Hexagonal YCo4B from first principles

The starting structure is Materials Project mp-10463.

Method
VASP relaxed the atoms and the lattice in PBE, with PBE PAW potentials (B, Co, Y_sv), a 520 eV cutoff, Gaussian smearing of 0.1 eV and 6×6×4 k-points along the computed cell's own vectors. The spins are collinear and spin–orbit coupling is left out, so no moment has an orbital part. An atom's moment is the part within a sphere round it, so the atoms' moments needn't add up to the cell's. In a test, such moments on V to Ni lay typically 0.2 to 0.4 μB from measured ordered moments. In a test, a search of spin orders like the one below ended with antiparallel spins for three in four known antiferromagnets, and with parallel ones for seven in eight ferromagnets.

Computing times, on virtual CPUs of a shared server
Method | k-points | Work | Runs | Total CPU time
PBE (VASP) | 6×6×4 | 1 cell of 12 atoms, relaxed | 7 | 8.4 h
A total includes any relaxation, mostly from another method's geometry, and further runs for band edges, spin states, other properties or references, whose cells and meshes can differ.

The PBE formation energy is against the pure elements, each relaxed by the same method, and has no fitted corrections. In a test on known compounds, such values lay typically 0.05 eV per atom from measured enthalpies, and over 0.18 in one case of ten. It doesn't show whether the crystal is stable against other compounds.

Structure
The crystal is hexagonal (P6/mmm). Its 12-atom cell in POSCAR format:
YCo4B
1.0
5.0093 0 0
-2.5046 4.3381 0
0 0 6.8154
B Co Y
2 8 2
Direct
0.3333 0.6667 0.5
0.6667 0.3333 0.5
0.6667 0.3333 0
0.3333 0.6667 0
0 0.5 0.288
0.5 0 0.288
0.5 0.5 0.288
0 0.5 0.712
0.5 0 0.712
0.5 0.5 0.712
0 0 0.5
0 0 0

Spin moments in μB, in the same order of atoms:
PBE: −0.04 −0.04 1.66 1.66 0.82 0.82 0.82 0.82 0.82 0.82 −0.20 −0.19

Results
Property | Method and value
Net spin moment of the 12-atom cell | PBE gives 7.52 μB
Formation energy | PBE gives −0.301 eV/atom
Volume | PBE gives 12.34 Å³ per atom

In PBE the state given has parallel spins, and no gap or one of under 0.1 eV. Its spins started with sizes of 2.5 μB on Co. The crystal was first relaxed from a start with parallel spins, and two other patterns of signs were then tried at that geometry. The first state is the one given. The nearest other had antiparallel spins that cancel, and lay 21 meV per atom of Co above it. An order that wasn't tried may lie lower. The relaxation kept the symmetry of the atoms and their starting spins. Any distortions of under 0.02 Å were then averaged out.

Experiment
The measured lattice constant a is 5.02 Å (Chacon and Isnard, 2001), while PBE gives 5.009 Å. The measured lattice constant c is 6.893 Å (Chacon and Isnard, 2001), while PBE gives 6.815 Å. The measured saturation moment per atom is 0.45 μB at 4 K (Burzo et al., 2008; one of 2 reports; it includes the orbital moment), while PBE gives 0.63 μB. The measured ordered moment of Co is 0.6 μB (quoted by Zlotea, 2002; it includes the orbital moment), while PBE gives 1.66 μB.